Relaxed structures: LuVO4

Biaxial strain was applied to LuVO4 in the (001) plane. Positive strain is tensile. The atoms and the rest of the lattice relaxed, so that the only stress is the imposed one.

LuVO4 (I41/a), -0.8% biaxial strain in the (001) plane, relaxed in HSE06 (VASP):
{"group": "I4_1/a", "origin": 2, "cell": {"a": 4.942, "c": 11.156}, "sites": [["Lu", "4b", 0, 0.25, 0.625], ["O", "16f", 0.1478, 0.4945, 0.7949], ["V", "4a", 0, 0.25, 0.125]]}

LuVO4 (I41/a), -0.8% biaxial strain in the (001) plane, relaxed in PBEsol (VASP):
{"group": "I4_1/a", "origin": 2, "cell": {"a": 4.923, "c": 11.037}, "sites": [["Lu", "4b", 0, 0.25, 0.625], ["O", "16f", 0.1516, 0.4926, 0.7933], ["V", "4a", 0, 0.25, 0.125]]}

LuVO4 (I41/a), -0.8% biaxial strain in the (001) plane, relaxed in r2SCAN (VASP):
{"group": "I4_1/a", "origin": 2, "cell": {"a": 4.943, "c": 11.084}, "sites": [["Lu", "4b", 0, 0.25, 0.625], ["O", "16f", 0.1511, 0.4934, 0.7937], ["V", "4a", 0, 0.25, 0.125]]}

LuVO4 (I41/a), +0.8% biaxial strain in the (001) plane, relaxed in HSE06 (VASP):
{"group": "I4_1/a", "origin": 2, "cell": {"a": 5.022, "c": 10.993}, "sites": [["Lu", "4b", 0, 0.25, 0.625], ["O", "16f", 0.1454, 0.4959, 0.7944], ["V", "4a", 0, 0.25, 0.125]]}

LuVO4 (I41/a), +0.8% biaxial strain in the (001) plane, relaxed in PBEsol (VASP):
{"group": "I4_1/a", "origin": 2, "cell": {"a": 5.003, "c": 10.872}, "sites": [["Lu", "4b", 0, 0.25, 0.625], ["O", "16f", 0.1496, 0.4939, 0.793], ["V", "4a", 0, 0.25, 0.125]]}

LuVO4 (I41/a), +0.8% biaxial strain in the (001) plane, relaxed in r2SCAN (VASP):
{"group": "I4_1/a", "origin": 2, "cell": {"a": 5.023, "c": 10.929}, "sites": [["Lu", "4b", 0, 0.25, 0.625], ["O", "16f", 0.1491, 0.4947, 0.7934], ["V", "4a", 0, 0.25, 0.125]]}

LuVO4 (I41/a), +1.6% biaxial strain in the (001) plane, relaxed in HSE06 (VASP):
{"group": "I4_1/a", "origin": 2, "cell": {"a": 5.062, "c": 10.917}, "sites": [["Lu", "4b", 0, 0.25, 0.625], ["O", "16f", 0.1439, 0.4966, 0.7941], ["V", "4a", 0, 0.25, 0.125]]}

LuVO4 (I41/a), +1.6% biaxial strain in the (001) plane, relaxed in PBEsol (VASP):
{"group": "I4_1/a", "origin": 2, "cell": {"a": 5.042, "c": 10.796}, "sites": [["Lu", "4b", 0, 0.25, 0.625], ["O", "16f", 0.1483, 0.4946, 0.7928], ["V", "4a", 0, 0.25, 0.125]]}

LuVO4 (I41/a), +1.6% biaxial strain in the (001) plane, relaxed in r2SCAN (VASP):
{"group": "I4_1/a", "origin": 2, "cell": {"a": 5.063, "c": 10.854}, "sites": [["Lu", "4b", 0, 0.25, 0.625], ["O", "16f", 0.1477, 0.4953, 0.7932], ["V", "4a", 0, 0.25, 0.125]]}

LuVO4 (I41/a), +1.6% biaxial strain in the (001) plane, other dimensions held, relaxed in HSE06 (VASP):
{"group": "I4_1/a", "origin": 2, "cell": {"a": 5.062, "c": 11.072}, "sites": [["Lu", "4b", 0, 0.25, 0.625], ["O", "16f", 0.1435, 0.4963, 0.795], ["V", "4a", 0, 0.25, 0.125]]}

LuVO4 (I41/a), +1.6% biaxial strain in the (001) plane, other dimensions held, relaxed in PBEsol (VASP):
{"group": "I4_1/a", "origin": 2, "cell": {"a": 5.042, "c": 10.952}, "sites": [["Lu", "4b", 0, 0.25, 0.625], ["O", "16f", 0.1475, 0.494, 0.7936], ["V", "4a", 0, 0.25, 0.125]]}

LuVO4 (I41/a), +1.6% biaxial strain in the (001) plane, other dimensions held, relaxed in r2SCAN (VASP):
{"group": "I4_1/a", "origin": 2, "cell": {"a": 5.063, "c": 11.005}, "sites": [["Lu", "4b", 0, 0.25, 0.625], ["O", "16f", 0.1471, 0.4949, 0.794], ["V", "4a", 0, 0.25, 0.125]]}
